Relaxed structures: Au3Ag2In2Sn2

Biaxial strain was applied to Au3Ag2In2Sn2 in the (100) plane. Positive strain is tensile. Indices refer to the conventional cell of the ordered crystal (Imm2). On the tetragonal axes of the simpler crystal in which Ag and In aren't told apart, (100) is of the type {100}. The atoms and the rest of the lattice relaxed, so that the only stress is the imposed one.

Au3Ag2In2Sn2 (Imm2), -0.75% biaxial strain in the (100) plane, relaxed in PBE (VASP):
{"group": "Imm2", "cell": {"a": 4.638, "b": 4.65, "c": 19.702}, "sites": [["Ag", "2a", 0, 0, 0.7521], ["Ag", "2a", 0, 0, 0.9145], ["Au", "2b", 0, 0.5, 0.3329], ["Au", "2b", 0, 0.5, 0.6679], ["Au", "2b", 0, 0.5, 0.9994], ["In", "2a", 0, 0, 0.079], ["In", "2a", 0, 0, 0.4162], ["Sn", "2a", 0, 0, 0.2506], ["Sn", "2a", 0, 0, 0.5874]]}

Au3Ag2In2Sn2 (Imm2), -1.5% biaxial strain in the (100) plane, relaxed in PBE (VASP):
{"group": "Imm2", "cell": {"a": 4.615, "b": 4.684, "c": 19.553}, "sites": [["Ag", "2b", 0, 0.5, 0.5869], ["Ag", "2b", 0, 0.5, 0.7465], ["Au", "2a", 0, 0, 0.001], ["Au", "2a", 0, 0, 0.3319], ["Au", "2a", 0, 0, 0.6671], ["In", "2b", 0, 0.5, 0.0832], ["In", "2b", 0, 0.5, 0.4202], ["Sn", "2b", 0, 0.5, 0.2498], ["Sn", "2b", 0, 0.5, 0.9133]]}

Au3Ag2In2Sn2 (Imm2), -2.25% biaxial strain in the (100) plane, relaxed in PBE (VASP):
{"group": "Imm2", "cell": {"a": 4.58, "b": 4.731, "c": 19.404}, "sites": [["Ag", "2a", 0, 0, 0.5881], ["Ag", "2a", 0, 0, 0.7452], ["Au", "2b", 0, 0.5, 0.0012], ["Au", "2b", 0, 0.5, 0.3318], ["Au", "2b", 0, 0.5, 0.6671], ["In", "2a", 0, 0, 0.0827], ["In", "2a", 0, 0, 0.4194], ["Sn", "2a", 0, 0, 0.2503], ["Sn", "2a", 0, 0, 0.9141]]}

Au3Ag2In2Sn2 (Imm2), -2.25% biaxial strain in the (100) plane, other dimensions held, relaxed in PBE (VASP):
{"group": "Imm2", "cell": {"a": 4.58, "b": 4.59, "c": 19.404}, "sites": [["Ag", "2b", 0, 0.5, 0.5857], ["Ag", "2b", 0, 0.5, 0.7477], ["Au", "2a", 0, 0, 0.0007], ["Au", "2a", 0, 0, 0.3322], ["Au", "2a", 0, 0, 0.667], ["In", "2b", 0, 0.5, 0.0837], ["In", "2b", 0, 0.5, 0.4206], ["Sn", "2b", 0, 0.5, 0.2493], ["Sn", "2b", 0, 0.5, 0.913]]}
